Relaxed structures: LuVO4

Shear strain was applied to LuVO4 between [001] and [100]. The strain is the decrease of the right angle between them, in hundredths of a radian. Only the atoms relaxed in the strained cells.

LuVO4 (I41/a), relaxed in r2SCAN (VASP):
{"group": "I4_1/a", "origin": 2, "cell": {"a": 4.981, "c": 11.002}, "sites": [["Lu", "4b", 0, 0.25, 0.625], ["O", "16f", 0.1503, 0.4941, 0.7936], ["V", "4a", 0, 0.25, 0.125]]}

LuVO4 (I41/a), +0.75% shear strain between [001] and [100], relaxed in r2SCAN (VASP):
{"group": "P-1", "cell": {"a": 4.983, "b": 4.983, "c": 6.518, "alpha": 112.08, "beta": 112.47, "gamma": 90.0}, "sites": [["Lu", "2i", 0.3746, 0.1251, 0.25], ["O", "2i", 0.0561, 0.2006, 0.913], ["O", "2i", 0.2124, 0.5563, 0.413], ["O", "2i", 0.2998, 0.1436, 0.5876], ["O", "2i", 0.3562, 0.7122, 0.9124], ["V", "2i", 0.1256, 0.3755, 0.75]]}

LuVO4 (I41/a), +0.75% shear strain between [001] and [100], relaxed in PBEsol (VASP):
{"group": "P-1", "cell": {"a": 4.963, "b": 4.963, "c": 6.488, "alpha": 112.09, "beta": 112.48, "gamma": 90.0}, "sites": [["Lu", "2i", 0.1247, 0.3749, 0.25], ["O", "2i", 0.1422, 0.2999, 0.5862], ["O", "2i", 0.2004, 0.0562, 0.914], ["O", "2i", 0.2864, 0.6426, 0.0867], ["O", "2i", 0.4438, 0.7865, 0.5866], ["V", "2i", 0.3758, 0.1245, 0.75]]}

LuVO4 (I41/a), +1.5% shear strain between [001] and [100], relaxed in r2SCAN (VASP):
{"group": "P-1", "cell": {"a": 4.983, "b": 4.983, "c": 6.503, "alpha": 111.74, "beta": 112.53, "gamma": 90.0}, "sites": [["Lu", "2i", 0.3743, 0.1251, 0.2501], ["O", "2i", 0.0561, 0.2006, 0.9131], ["O", "2i", 0.2125, 0.5564, 0.4133], ["O", "2i", 0.3, 0.1436, 0.5878], ["O", "2i", 0.356, 0.7119, 0.9122], ["V", "2i", 0.1263, 0.376, 0.7499]]}

LuVO4 (I41/a), +1.5% shear strain between [001] and [100], relaxed in PBEsol (VASP):
{"group": "P-1", "cell": {"a": 4.963, "b": 4.963, "c": 6.473, "alpha": 111.76, "beta": 112.54, "gamma": 90.0}, "sites": [["Lu", "2i", 0.1243, 0.3748, 0.25], ["O", "2i", 0.142, 0.2998, 0.5861], ["O", "2i", 0.2007, 0.0563, 0.9143], ["O", "2i", 0.2864, 0.6427, 0.087], ["O", "2i", 0.4437, 0.7867, 0.5867], ["V", "2i", 0.3766, 0.1239, 0.7501]]}

LuVO4 (I41/a), +2.25% shear strain between [001] and [100], relaxed in r2SCAN (VASP):
{"group": "P-1", "cell": {"a": 4.983, "b": 4.983, "c": 6.487, "alpha": 111.41, "beta": 112.59, "gamma": 90.0}, "sites": [["Lu", "2i", 0.374, 0.1253, 0.25], ["O", "2i", 0.056, 0.2006, 0.9133], ["O", "2i", 0.2125, 0.5565, 0.4136], ["O", "2i", 0.3002, 0.1436, 0.5881], ["O", "2i", 0.3558, 0.7117, 0.9119], ["V", "2i", 0.127, 0.3764, 0.7498]]}

LuVO4 (I41/a), +2.25% shear strain between [001] and [100], relaxed in PBEsol (VASP):
{"group": "P-1", "cell": {"a": 4.963, "b": 4.963, "c": 6.457, "alpha": 111.42, "beta": 112.6, "gamma": 90.0}, "sites": [["Lu", "2i", 0.124, 0.3747, 0.25], ["O", "2i", 0.1418, 0.2997, 0.5861], ["O", "2i", 0.2011, 0.0564, 0.9147], ["O", "2i", 0.2865, 0.6427, 0.0873], ["O", "2i", 0.4437, 0.7868, 0.587], ["V", "2i", 0.3774, 0.1234, 0.7502]]}
